MgCu4O5 (I-4)

This crystal was derived from MgZn4O5 (I-4; itself made from ZnO by substitution) by replacing Zn by Cu.

We optimised the atoms and lattice with plane-wave PBEsol in VASP, keeping the symmetry. For comparison we relaxed it with the machine-learned potential MACE-MPA-0.

Computing times, on virtual CPUs of a shared server
Method | k-points | One run
PBEsol (VASP) | 8×8×8 | 1.8 min on 4 CPUs
MACE-MPA-0 | n/a | under 1 s on 1 CPU
One run is the wall time to compute the 10-atom cell from scratch, at fixed geometry with those k-points, plus any analysis of its bands, orbitals and charges, which differs between methods.

The density of states is a broadened average over interpolated bands, and can be 20% or more from the value at the Fermi level itself.

data_MgCu4O5
_symmetry_space_group_name_H-M 'I-4'
_symmetry_Int_Tables_number 82
_cell_length_a 7.222
_cell_length_b 7.222
_cell_length_c 4.31
_cell_angle_alpha 90
_cell_angle_beta 90
_cell_angle_gamma 90
loop_
_atom_site_label
_atom_site_fract_x
_atom_site_fract_y
_atom_site_fract_z
O1 0.401 0.2971 0.2591
O2 0 0.5 0.25
Mg1 0 0 0.5
Cu1 0.1029 0.6974 0.0063

At 0 K, MACE-MPA-0 finds no imaginary vibration in a supercell of 80 atoms.

Method | Formation energy (eV/atom) | Volume per atom (Å³) | Bulk modulus (GPa) | Density of states at E_F (states/eV per atom)
PBEsol | −0.892 | 11.24 | n/a | 0.94
MACE-MPA-0 | n/a | 11.79 | 104 | n/a

It has no band gap in PBEsol, and the states at the Fermi level are mainly Cu d and O p.